Ti2PdAgAl2 (P-6m2)

This crystal was modelled from Ti2PtAgAl2 (P-6m2) by replacing Pt by Pd.

Our DFT code relaxed the cell in PBEsol, with our DFT code's soft PAW datasets, plane waves to 420 eV, Gaussian smearing of 0.1 eV. A copy was also relaxed with the machine-learned potential PET-OMAD-S.

Computing times, on virtual CPUs of a shared AMD EPYC server
Method | k-points | One run
PBEsol (our DFT code) | 10×10×7 | 24 s on 1 CPU
r2SCAN (our DFT code) | 10×10×7 | 48 s on 1 CPU
SCAN+rVV10 (VASP) | 10×10×7 | not given
HSE06 (our DFT code) | 8×8×6 | 51 s on 4 CPUs
PET-OMAD-S | n/a | under 1 s on 1 CPU
One run is the wall time to compute the 6-atom cell from scratch, at fixed geometry with those k-points, plus any analysis of its bands, orbitals and charges, which differs between methods.

The plasma energy is the unscreened one, from the bands' slopes on the Fermi surface, which was sampled on a fine grid of its own, and not on the k-mesh. It is not the plasmon's energy, which is shifted by transitions between bands. Among metals that have been measured, Drude fits to optical data mostly come within 10% of such values for simple and noble metals. They are up to about 40% lower for transition metals and their compounds, and lower still for strongly correlated ones. The mean over directions is a root mean square, and can be far from the value in any one direction: here the values in the basal plane and along c differ by a factor of up to 2.7. The resistivity is only the part that phonons cause in a perfect, ordered crystal, by the Boltzmann equation with harmonic phonons and no thermal expansion. In tests, half of 74 compounds measured 1.1 to 2 times r2SCAN's value, or 1.2 to 2.1 times PBEsol's, in part from their defects. A quarter measured more, carbides often several times as much, and a few about a third less than was computed. With a mean free path under about 3 nm a real metal's resistivity begins to saturate. That is left out, and may be why PBEsol puts titanium's and vanadium's about 25% high. Vanadium's is 60% high in r2SCAN, which makes its coupling too strong. The mean over directions is the inverse of the mean conductivity, and is near a polycrystal's value.

Property | PBEsol | PET-OMAD-S
Formation energy (eV/atom) | −0.439 | −0.435
Volume per atom (Å³) | 15.53 | 15.48
Resistivity from phonons at 300 K (mean over directions), in μΩ cm | 45.3 | n/a
Drude plasma energy (mean over directions), in eV | 4.21 | n/a

It has no band gap in PBEsol, and the states at the Fermi level are mainly Ti d. It has none in HSE06 either.

At 0 K, PBEsol finds no imaginary vibration in a supercell of 192 atoms.

data_Ti2PdAgAl2
_symmetry_space_group_name_H-M 'P-6m2'
_symmetry_Int_Tables_number 187
_cell_length_a 4.44
_cell_length_b 4.44
_cell_length_c 5.46
_cell_angle_alpha 90
_cell_angle_beta 90
_cell_angle_gamma 120
loop_
_atom_site_label
_atom_site_fract_x
_atom_site_fract_y
_atom_site_fract_z
Al1 0.3333 0.6667 0.5
Al2 0.6667 0.3333 0
Ti1 0 0 0.244
Ag1 0.6667 0.3333 0.5
Pd1 0.3333 0.6667 0